Relaxed structures: LaAlTa2O8

One point defect at a time was put into LaAlTa2O8: O vacancy (site 4 of 8); Al vacancy; Ta vacancy (site 2 of 2). The perfect cell has 48 atoms. Its lattice was held, and the atoms relaxed.

LaAlTa2O8 (Cm), relaxed in r2SCAN:
{"group": "Cm", "cell": {"a": 15.034, "b": 3.863, "c": 5.659, "beta": 100.95}, "sites": [["Al", "2a", 0.2791, 0.5, 0.445], ["La", "2a", 0.1882, 0, 0.8991], ["O", "2a", 0.0314, 0.5, 0.9399], ["O", "2a", 0.0953, 0, 0.2556], ["O", "2a", 0.1804, 0.5, 0.5943], ["O", "2a", 0.2114, 0.5, 0.1513], ["O", "2a", 0.2966, 0, 0.4743], ["O", "2a", 0.3451, 0, 0.9718], ["O", "2a", 0.3908, 0.5, 0.6503], ["O", "2a", 0.4887, 0, 0.4568], ["Ta", "2a", 0.0812, 0.5, 0.2947], ["Ta", "2a", 0.4118, 0, 0.7336]]}

LaAlTa2O8 (Cm), relaxed in HSE06:
{"group": "Cm", "cell": {"a": 15.106, "b": 3.86, "c": 5.661, "beta": 101.15}, "sites": [["Al", "2a", 0.2784, 0.5, 0.4457], ["La", "2a", 0.1899, 0, 0.9031], ["O", "2a", 0.0292, 0.5, 0.9437], ["O", "2a", 0.0959, 0, 0.2567], ["O", "2a", 0.181, 0.5, 0.5957], ["O", "2a", 0.2101, 0.5, 0.1522], ["O", "2a", 0.2974, 0, 0.47], ["O", "2a", 0.3443, 0, 0.9653], ["O", "2a", 0.3904, 0.5, 0.6479], ["O", "2a", 0.4905, 0, 0.4604], ["Ta", "2a", 0.0813, 0.5, 0.2954], ["Ta", "2a", 0.4116, 0, 0.7306]]}

A neutral O vacancy (site 4 of 8) in LaAlTa2O8 (Cm), 48-atom cell, spin-polarized, relaxed in r2SCAN:
47
Lattice="-6.9413 -1.9317 4.9186 -7.4829 5.7952 -0.7146 -0.5417 -7.7269 -5.6332" pbc="T T T"
O -2.874 -5.795 -5.709
O -9.451 -1.941 -4.563
Ta -1.727 -5.763 -4.289
O -5.031 -3.726 -3.882
O -1.934 -3.866 -3.705
O -10.648 -3.841 -3.469
Al -11.016 -1.909 -3.512
O -7.882 -0.141 -3.38
O -3.363 -5.792 -3.07
O -3.204 -1.911 -2.879
Al -3.544 -3.811 -2.819
O -6.388 -5.785 -2.632
O -6.305 1.953 -2.363
Ta -6.448 -7.742 -2.287
Ta -6.388 -3.896 -2.266
Ta -6.441 -0.001 -2.287
O -11.935 -1.771 -1.986
O -6.287 -1.946 -1.908
O -4.462 -3.921 -1.288
O -4.454 0.047 -1.28
O -9.675 -3.983 -0.764
O -9.834 0.162 -0.769
La -11.944 -3.845 -0.657
O -7.041 -7.413 -0.434
La -12.167 0.04 -0.353
O -7.013 0.183 -0.382
O -6.888 -4.24 -0.258
O -7.017 3.673 -0.299
O -2.334 -2.027 0.052
La -4.683 -1.931 0.064
La -4.644 1.942 0.378
Ta -8.678 0.017 0.63
Ta -8.556 -3.877 0.677
Ta -8.67 3.846 0.719
O -8.994 -1.925 0.935
O -12.031 -2.018 1.105
O -11.987 2.07 1.165
O -8.844 1.932 1.285
O -4.519 -0.15 1.828
O -10.28 -0.01 1.902
Al -10.479 -1.951 2.096
Al -10.459 1.91 2.18
O -7.297 -3.586 2.33
O -7.342 -0.275 2.275
Ta -13.351 1.957 2.712
O -13.105 3.885 3.119
O -11.388 1.837 3.688

A neutral O vacancy (site 4 of 8) in LaAlTa2O8 (Cm), 48-atom cell, spin-polarized, relaxed in PBEsol:
47
Lattice="-6.9708 -1.9276 4.9246 -7.4824 5.7827 -0.6698 -0.5116 -7.7103 -5.5944" pbc="T T T"
O -2.889 -5.78 -5.672
O -9.456 -1.94 -4.5
Ta -1.701 -5.747 -4.268
O -5.056 -3.705 -3.792
O -1.89 -3.856 -3.677
O -10.631 -3.829 -3.362
Al -10.998 -1.888 -3.421
O -7.879 -0.173 -3.333
O -3.365 -5.761 -3.048
O -3.171 -1.913 -2.924
Al -3.51 -3.799 -2.796
O -6.423 -5.773 -2.648
O -6.312 1.952 -2.35
Ta -6.429 -7.733 -2.217
Ta -6.433 -0.018 -2.231
Ta -6.336 -3.93 -2.123
O -11.924 -1.743 -1.886
O -6.35 -1.965 -1.796
O -4.451 -3.881 -1.266
O -4.469 0.02 -1.235
O -9.538 -3.944 -0.807
O -9.842 0.173 -0.731
La -11.795 -3.821 -0.616
O -7.072 -7.359 -0.411
O -7.015 0.208 -0.342
O -7.092 3.656 -0.284
O -6.798 -4.344 -0.234
La -12.118 0.037 -0.197
O -2.441 -2.034 0.047
La -4.783 -1.925 0.157
La -4.637 1.93 0.458
Ta -8.521 -3.847 0.723
Ta -8.674 0.015 0.67
Ta -8.736 3.833 0.726
O -9.054 -1.908 0.985
O -12.061 -2.044 1.142
O -11.986 2.081 1.217
O -8.852 1.928 1.337
O -4.538 -0.146 1.84
O -10.328 -0.004 1.925
Al -10.511 -1.945 2.146
Al -10.469 1.896 2.236
O -7.242 -3.492 2.292
O -7.354 -0.316 2.3
Ta -13.348 1.95 2.791
O -13.083 3.886 3.221
O -11.417 1.824 3.753

A neutral O vacancy (site 4 of 8) in LaAlTa2O8 (Cm), 48-atom cell, spin-polarized, relaxed in HSE06:
47
Lattice="-6.9632 -1.93 4.9055 -7.5176 5.79 -0.7283 -0.5544 -7.72 -5.6337" pbc="T T T"
O -2.869 -5.817 -5.703
O -9.5 -1.941 -4.552
Ta -1.734 -5.765 -4.277
O -5.041 -3.722 -3.923
O -1.965 -3.862 -3.718
O -10.702 -3.842 -3.47
Al -11.084 -1.916 -3.539
O -7.901 -0.128 -3.414
O -3.384 -5.79 -3.089
O -3.228 -1.914 -2.852
Al -3.578 -3.799 -2.835
O -6.38 -5.777 -2.639
O -6.329 1.947 -2.358
Ta -6.476 -7.731 -2.305
Ta -6.408 -3.887 -2.304
Ta -6.473 0.003 -2.303
O -6.284 -1.946 -1.958
O -12.01 -1.768 -2.02
O -4.485 -3.935 -1.3
O -4.502 0.049 -1.289
O -9.891 0.116 -0.756
O -9.724 -3.921 -0.74
La -11.982 -3.838 -0.706
O -7.093 -7.418 -0.466
La -12.194 0.042 -0.386
O -7.094 0.136 -0.427
O -6.955 -4.15 -0.281
O -7.086 3.696 -0.324
La -4.696 -1.937 0.027
O -2.364 -2.004 0.083
La -4.587 1.937 0.381
Ta -8.723 0.006 0.635
Ta -8.595 -3.872 0.689
Ta -8.719 3.841 0.715
O -9.019 -1.927 0.981
O -12.073 -2.011 1.072
O -12.047 2.06 1.137
O -8.907 1.927 1.254
O -4.529 -0.158 1.807
O -10.321 -0.01 1.902
Al -10.538 -1.955 2.082
Al -10.524 1.903 2.15
O -7.348 -0.24 2.244
O -7.324 -3.621 2.335
Ta -13.409 1.951 2.695
O -13.151 3.882 3.073
O -11.446 1.835 3.663

A neutral Al vacancy in LaAlTa2O8 (Cm), 48-atom cell, spin-polarized, relaxed in r2SCAN:
47
Lattice="-6.9413 -1.9317 4.9186 -7.4829 5.7952 -0.7146 -0.5417 -7.7269 -5.6332" pbc="T T T"
O -2.567 -6.107 -5.694
Ta -1.531 -5.868 -4.19
O -9.307 -1.89 -4.202
O -5.083 -3.979 -3.835
O -7.724 0.324 -3.366
O -7.915 -4.072 -3.263
O -3.3 -2.028 -3.003
Al -3.586 -7.527 -2.929
O -3.211 -5.734 -2.931
Al -3.511 -3.894 -2.86
O -6.319 -1.936 -2.423
Ta -6.442 -7.718 -2.307
Ta -6.325 -3.86 -2.271
Ta -6.352 0.027 -2.192
O -11.91 -2.055 -2.128
O -6.249 -5.787 -1.855
O -6.148 1.922 -1.744
O -4.45 -3.803 -1.311
O -4.465 -0.205 -1.224
O -9.723 -3.775 -0.742
La -12.255 -0.033 -0.593
O -9.985 -0.177 -0.462
O -7.295 4.277 -0.52
La -11.999 -3.812 -0.43
O -6.911 -3.653 -0.352
O -7.076 -0.368 -0.355
O -6.808 -7.949 -0.335
La -4.261 2.022 -0.127
La -5.046 -1.964 0.446
O -2.707 -1.534 0.603
O -8.615 1.954 0.58
Ta -8.552 -3.883 0.69
Ta -8.625 0.032 0.74
Ta -8.441 3.821 0.804
O -8.955 -5.855 0.896
O -12.249 1.734 0.968
O -11.916 -1.808 1.2
O -8.796 -2.017 1.284
O -10.495 4.081 1.356
O -4.659 0.297 1.776
Al -10.411 -2.144 2.193
O -10.083 -0.205 2.293
O -7.397 -4.175 2.36
O -7.471 0.244 2.399
Ta -13.243 1.911 2.559
O -5.817 -1.905 2.955
O -11.668 2.145 3.784

A neutral Al vacancy in LaAlTa2O8 (Cm), 48-atom cell, spin-polarized, relaxed in PBEsol:
47
Lattice="-6.9708 -1.9276 4.9246 -7.4824 5.7827 -0.6698 -0.5116 -7.7103 -5.5944" pbc="T T T"
O -2.534 -6.102 -5.666
Ta -1.493 -5.86 -4.151
O -9.279 -1.893 -4.117
O -5.064 -3.99 -3.796
O -7.721 0.332 -3.286
O -7.89 -4.076 -3.205
O -3.298 -2.016 -2.995
Al -3.564 -7.515 -2.879
O -3.179 -5.723 -2.892
Al -3.489 -3.885 -2.82
O -6.291 -1.93 -2.4
Ta -6.404 -7.7 -2.243
Ta -6.294 -3.854 -2.222
Ta -6.356 0.019 -2.093
O -11.898 -2.057 -2.025
O -6.214 -5.773 -1.773
O -6.127 1.923 -1.691
O -4.432 -3.781 -1.262
O -4.469 -0.203 -1.183
O -9.741 -3.778 -0.715
O -9.978 -0.177 -0.471
La -12.222 -0.026 -0.505
O -7.331 4.257 -0.509
O -6.802 -7.952 -0.284
La -11.975 -3.799 -0.306
O -6.915 -3.619 -0.322
O -7.097 -0.384 -0.3
La -4.232 2.019 -0.123
La -5.07 -1.952 0.495
O -2.742 -1.519 0.619
O -8.665 1.951 0.627
Ta -8.55 -3.879 0.717
Ta -8.678 0.033 0.826
Ta -8.461 3.814 0.837
O -8.969 -5.848 0.923
O -12.276 1.743 1.02
O -11.952 -1.801 1.239
O -8.796 -2.028 1.302
O -10.516 4.073 1.408
O -4.669 0.305 1.785
Al -10.428 -2.114 2.228
O -10.105 -0.231 2.279
O -7.421 -4.185 2.376
O -7.459 0.278 2.42
Ta -13.262 1.909 2.625
O -5.842 -1.9 2.95
O -11.706 2.154 3.85

A neutral Al vacancy in LaAlTa2O8 (Cm), 48-atom cell, spin-polarized, relaxed in HSE06:
47
Lattice="-6.9632 -1.93 4.9055 -7.5176 5.79 -0.7283 -0.5544 -7.72 -5.6337" pbc="T T T"
O -2.651 -6.038 -5.656
Ta -1.569 -5.854 -4.188
O -9.395 -1.895 -4.249
O -5.089 -3.969 -3.837
O -7.771 0.256 -3.375
O -7.892 -4.018 -3.336
O -3.324 -2.018 -3.034
Al -3.631 -7.518 -2.949
O -3.224 -5.731 -2.899
Al -3.529 -3.892 -2.859
O -6.312 -1.937 -2.371
Ta -6.477 -7.718 -2.311
Ta -6.347 -3.858 -2.282
O -11.978 -2.063 -2.152
Ta -6.38 0.022 -2.224
O -6.258 -5.78 -1.876
O -6.176 1.917 -1.793
O -4.467 -3.793 -1.316
O -4.489 -0.193 -1.24
O -9.707 -3.818 -0.767
La -12.256 -0.018 -0.652
O -7.415 4.23 -0.591
La -11.932 -3.813 -0.455
O -10.006 -0.165 -0.45
O -6.897 -7.929 -0.372
O -6.939 -3.66 -0.364
O -7.098 -0.331 -0.368
La -4.332 2.008 -0.13
La -5.07 -1.961 0.423
O -2.741 -1.579 0.609
O -8.661 1.952 0.633
Ta -8.563 -3.877 0.7
Ta -8.637 0.038 0.729
Ta -8.496 3.826 0.786
O -8.972 -5.843 0.939
O -12.325 1.726 0.929
O -11.972 -1.813 1.164
O -8.852 -2.008 1.264
O -10.549 4.07 1.326
O -4.678 0.3 1.762
Al -10.469 -2.14 2.163
O -7.425 -4.144 2.339
O -10.118 -0.193 2.301
O -7.489 0.215 2.395
Ta -13.298 1.915 2.525
O -5.822 -1.902 2.927
O -11.779 2.144 3.791

A neutral Ta vacancy (site 2 of 2) in LaAlTa2O8 (Cm), 48-atom cell, spin-polarized, relaxed in r2SCAN:
47
Lattice="-6.9413 -1.9317 4.9186 -7.4829 5.7952 -0.7146 -0.5417 -7.7269 -5.6332" pbc="T T T"
O -9.486 -1.934 -4.659
Ta -1.713 -5.838 -4.372
O -1.982 -3.89 -3.839
O -5.146 -3.804 -3.703
O -7.763 -0.082 -3.544
O -3.234 -5.844 -2.979
O -7.949 -3.538 -3.034
Al -3.578 -7.698 -2.906
Al -3.553 -4.002 -2.811
O -3.162 -1.986 -2.782
Ta -6.405 -7.505 -2.358
O -6.091 1.922 -2.445
Ta -6.426 0.135 -2.301
O -6.561 -5.722 -2.127
Ta -6.367 -3.689 -2.077
O -12.084 -2.004 -2.128
O -6.134 -1.863 -1.718
O -4.447 -3.99 -1.255
O -4.383 0.081 -1.311
O -9.814 -7.647 -0.833
O -9.964 -3.801 -0.773
O -9.78 -0.047 -0.717
O -7.053 -8.172 -0.609
La -12.415 -3.879 -0.575
O -7.075 0.361 -0.436
O -7.044 -3.973 -0.179
La -4.746 2.147 -0.206
O -1.816 -2.047 -0.109
La -12.049 0.102 -0.121
La -4.212 -1.889 0.023
O -6.699 3.93 0.061
Ta -8.824 -3.889 0.563
Ta -8.63 0.037 0.702
O -11.753 2.113 0.789
Ta -8.366 3.873 0.882
O -11.962 -2.114 1.082
O -8.909 -1.979 1.086
O -8.808 1.969 1.308
O -4.587 0.061 1.735
O -10.236 3.972 1.819
O -10.281 -0.002 1.894
Al -10.462 -1.94 2.073
Al -10.544 2.131 2.066
O -7.254 -0.343 2.215
O -7.605 -3.565 3.187
O -6.489 -3.231 3.397
O -11.149 2.145 3.687

A neutral Ta vacancy (site 2 of 2) in LaAlTa2O8 (Cm), 48-atom cell, spin-polarized, relaxed in PBEsol:
47
Lattice="-6.9708 -1.9276 4.9246 -7.4824 5.7827 -0.6698 -0.5116 -7.7103 -5.5944" pbc="T T T"
O -9.469 -1.924 -4.545
Ta -1.689 -5.825 -4.337
O -1.976 -3.868 -3.857
O -5.144 -3.817 -3.684
O -7.744 0.007 -3.487
O -7.896 -3.592 -3.053
O -3.215 -5.816 -2.954
Al -3.564 -7.682 -2.845
Al -3.537 -3.962 -2.79
O -3.168 -1.986 -2.789
Ta -6.387 -7.49 -2.266
O -6.023 1.935 -2.3
Ta -6.395 0.144 -2.239
O -6.505 -5.711 -1.952
Ta -6.357 -3.682 -2.043
O -12.063 -2.006 -2.009
O -6.119 -1.846 -1.701
O -4.367 0.069 -1.252
O -4.426 -3.961 -1.221
O -9.809 -7.651 -0.813
O -9.975 -3.729 -0.764
O -9.8 -0.083 -0.681
O -7.048 -8.214 -0.554
La -12.396 -3.875 -0.481
O -7.091 0.328 -0.393
O -7.062 -3.901 -0.153
La -4.705 2.133 -0.155
O -1.88 -2.007 -0.146
La -12.019 0.092 -0.095
O -6.747 3.966 0.014
La -4.227 -1.894 0.079
Ta -8.837 -3.862 0.58
Ta -8.641 0.036 0.743
Ta -8.457 3.857 0.839
O -11.815 2.092 0.857
O -11.987 -2.085 1.133
O -8.912 -1.966 1.162
O -8.849 1.96 1.307
O -4.621 0.062 1.771
O -10.309 0.014 1.934
O -10.262 3.955 1.857
Al -10.477 -1.936 2.129
Al -10.576 2.091 2.12
O -7.284 -0.287 2.257
O -13.917 2.355 2.857
O -7.564 -3.534 3.187
O -11.163 2.14 3.76
